Relaxed structures: GeSi3C3Sn

In GeSi3C3Sn, a fraction x of the Ge atoms was replaced by Pb. Every composition used one cell of 16 atoms with 2 of these sites, and the atoms and the lattice relaxed.

GeSi3C3Sn (Pm), unstable to distortion according to a learned potential, relaxed in PBE:
{"group": "Pm", "cell": {"a": 5.343, "b": 3.229, "c": 13.519, "beta": 90.11}, "sites": [["C", "1a", 0.1239, 0, 0.1118], ["C", "1a", 0.1459, 0, 0.5292], ["C", "1a", 0.5823, 0, 0.3787], ["C", "1a", 0.626, 0, 0.9819], ["C", "1b", 0.1336, 0.5, 0.3004], ["C", "1b", 0.6224, 0.5, 0.1774], ["Ge", "1b", 0.102, 0.5, 0.8542], ["Ge", "1b", 0.5884, 0.5, 0.6506], ["Si", "1a", 0.4873, 0, 0.5144], ["Si", "1a", 0.4936, 0, 0.1119], ["Si", "1a", 0.9821, 0, 0.9844], ["Si", "1b", 0.4843, 0.5, 0.3095], ["Si", "1b", 0.5733, 0.5, 0.9019], ["Si", "1b", 0.9938, 0.5, 0.1751], ["Sn", "1a", 0.9879, 0, 0.3854], ["Sn", "1b", 0.0734, 0.5, 0.6332]]}
